Relaxed structures: Rb2Na3Br5

In Rb2Na3Br5, every Rb atom was replaced by K or Cs. Each began in the structure of Rb2Na3Br5, and the atoms and the lattice relaxed within its symmetry.

K2Na3Br5 (C2/m), relaxed in PBEsol (VASP):
{"group": "C2/m", "cell": {"a": 15.486, "b": 4.327, "c": 11.09, "beta": 125.57}, "sites": [["Br", "2d", 0, 0.5, 0.5], ["Br", "4i", 0.0915, 0.5, 0.9158], ["Br", "4i", 0.1981, 0, 0.3069], ["K", "4i", 0.171, 0, 0.7676], ["Na", "2a", 0, 0, 0], ["Na", "4i", 0.1141, 0.5, 0.3735]]}

Cs2Na3Br5 (C2/m), relaxed in r2SCAN (VASP):
{"group": "C2/m", "cell": {"a": 16.05, "b": 4.644, "c": 11.435, "beta": 124.77}, "sites": [["Br", "2d", 0, 0.5, 0.5], ["Br", "4i", 0.0759, 0.5, 0.9105], ["Br", "4i", 0.1883, 0, 0.3169], ["Cs", "4i", 0.1747, 0, 0.7686], ["Na", "2a", 0, 0, 0], ["Na", "4i", 0.1147, 0.5, 0.3774]]}

Cs2Na3Br5 (C2/m), relaxed in PBEsol (VASP):
{"group": "C2/m", "cell": {"a": 15.931, "b": 4.599, "c": 11.357, "beta": 124.99}, "sites": [["Br", "2d", 0, 0.5, 0.5], ["Br", "4i", 0.0775, 0.5, 0.9111], ["Br", "4i", 0.1909, 0, 0.3152], ["Cs", "4i", 0.1732, 0, 0.7682], ["Na", "2a", 0, 0, 0], ["Na", "4i", 0.1158, 0.5, 0.3772]]}

Cs2Na3Br5 (C2/m), held on the lattice of Rb2Na3Br5, relaxed in r2SCAN (VASP):
{"group": "C2/m", "cell": {"a": 15.722, "b": 4.495, "c": 11.247, "beta": 125.09}, "sites": [["Br", "2d", 0, 0.5, 0.5], ["Br", "4i", 0.0747, 0.5, 0.9101], ["Br", "4i", 0.1895, 0, 0.3151], ["Cs", "4i", 0.1748, 0, 0.7715], ["Na", "2a", 0, 0, 0], ["Na", "4i", 0.1164, 0.5, 0.3802]]}

Cs2Na3Br5 (C2/m), held on the lattice of Rb2Na3Br5, relaxed in PBEsol (VASP):
{"group": "C2/m", "cell": {"a": 15.671, "b": 4.45, "c": 11.21, "beta": 125.35}, "sites": [["Br", "2d", 0, 0.5, 0.5], ["Br", "4i", 0.0765, 0.5, 0.9106], ["Br", "4i", 0.1918, 0, 0.3134], ["Cs", "4i", 0.1738, 0, 0.7711], ["Na", "2a", 0, 0, 0], ["Na", "4i", 0.1167, 0.5, 0.3801]]}
